Crystal record: Nb4N2SnS (P-6m2)

Nb4N2SnS was modelled from Nb4B2SnS (P-6m2) by replacing B by N.

r2SCAN: meta-GGA DFT (our DFT code), gave the structure
HSE06: hybrid DFT (our DFT code), relaxed for itself
PBEsol: plane-wave DFT (our DFT code), relaxed for itself
HSE12+SOC: hybrid DFT (our DFT code), relaxed for itself

Computing times, on virtual CPUs of a shared AMD EPYC server
Method | k-points | One run
r2SCAN (our DFT code) | 12×12×3 | 48 s on 1 CPU
PBEsol (our DFT code) | 12×12×3 | 28 s on 1 CPU
TM (VASP) | 12×12×3 | not given
MS2 (VASP) | 12×12×3 | not given
HSE06 (our DFT code) | 10×10×3 | 51 s on 4 CPUs
HSE12+SOC (our DFT code) | 10×10×3 | 1.9 min on 16 CPUs
One run is the wall time to compute the 8-atom cell from scratch, at fixed geometry with those k-points, plus any analysis of its bands, orbitals and charges, which differs between methods.

The formation energy's elemental references include the S8 molecule. HSE06 tends to make a metal's bands too wide and its moments too large, so a GGA is often nearer to measurement. HSE12+SOC tends to make a metal's bands too wide and its moments too large, so a GGA is often nearer to measurement. HSE12 is a refit of the screened hybrid HSE06, with more exact exchange. The density of states is a broadened average over interpolated bands, and can be 20% or more from the value at the Fermi level itself.

Formation energy (eV/atom): r2SCAN gives −0.839, HSE06 gives −0.810, PBEsol gives −0.896
Volume per atom (Å³): r2SCAN gives 14.76, HSE06 gives 14.50, PBEsol gives 14.24, HSE12+SOC gives 14.46
Bulk modulus (GPa): PBEsol gives 185
Density of states at E_F (states/eV per atom): r2SCAN gives 0.69, HSE06 gives 0.56, PBEsol gives 0.68, HSE12+SOC gives 0.51
Shear modulus (GPa): PBEsol gives 55
Debye temperature from elasticity (K): PBEsol gives 361
Highest phonon at Γ (cm⁻¹): PBEsol gives 529

It has no band gap in r2SCAN, and the states at the Fermi level are mainly Nb d. It has none in HSE06 or HSE12+SOC either.

At 0 K, PBEsol finds an imaginary vibration in a supercell of 400 atoms, which may only come from too few k-points.

The crystal is hexagonal (P-6m2). Its primitive cell in POSCAR format:
Nb4N2SnS
1.0
3.3442 0 0
-1.6721 2.8962 0
0 0 12.1952
N S Nb Sn
2 1 4 1
Direct
0.6667 0.3333 0.2685
0.6667 0.3333 0.7315
0.3333 0.6667 0.5
0 0 0.3551
0 0 0.6449
0.3333 0.6667 0.1881
0.3333 0.6667 0.8119
0 0 0